Tetragonal Hf4WC2N3 from first principles

This crystal was derived from Ti4CrC2N3 (I4mm; itself made from TiN by substitution) by replacing Ti by Hf, then replacing Cr by W.

Method
Our DFT code relaxed the cell in PBEsol, with our DFT code's soft PAW datasets, plane waves to 420 eV, Gaussian smearing of 0.1 eV. A copy was also relaxed with the machine-learned potential SevenNet-l3i5.

Computing times, on virtual CPUs of a shared AMD EPYC server
Method | k-points | One run
PBEsol (our DFT code) | 9×9×9 | 64 s on 1 CPU
OFR2 (VASP) | 9×9×9 | not given
r2SCAN (VASP) | 9×9×9 | not given
HSE06 (our DFT code) | 9×9×9 | 50 s on 16 CPUs
SevenNet-l3i5 | n/a | under 1 s on 1 CPU
One run is the wall time to compute the 10-atom cell from scratch, at fixed geometry with those k-points, plus any analysis of its bands, orbitals and charges, which differs between methods.

The formation energy's elemental references include diamond-cubic C. The density of states is a broadened average over interpolated bands, and can be 20% or more from the value at the Fermi level itself.

Structure
data_Hf4WC2N3
_symmetry_space_group_name_H-M 'I4mm'
_symmetry_Int_Tables_number 107
_cell_length_a 3.171
_cell_length_b 3.171
_cell_length_c 22.528
_cell_angle_alpha 90
_cell_angle_beta 90
_cell_angle_gamma 90
loop_
_atom_site_label
_atom_site_fract_x
_atom_site_fract_y
_atom_site_fract_z
C1 0 0 0.9014
C2 0 0 0.5002
N1 0 0 0.2993
N2 0 0 0.7001
N3 0 0 0.0999
Hf1 0 0 0.4023
Hf2 0 0 0.8022
Hf3 0 0 0.1996
Hf4 0 0 0.5976
W1 0 0 0.9972

Stability
At 0 K, PBEsol finds no imaginary vibration at the zone centre, though SevenNet-l3i5 finds it unstable against strain.

Properties
Formation energy (eV/atom): PBEsol gives −1.295, SevenNet-l3i5 gives −1.201
Volume per atom (Å³): PBEsol gives 11.32, SevenNet-l3i5 gives 11.73
Density of states at E_F (states/eV per atom): PBEsol gives 0.34
Highest phonon at Γ (cm⁻¹): PBEsol gives 703, SevenNet-l3i5 gives 624

It has no band gap in PBEsol, and the states at the Fermi level are mainly Hf d and W d. It has none in HSE06 either.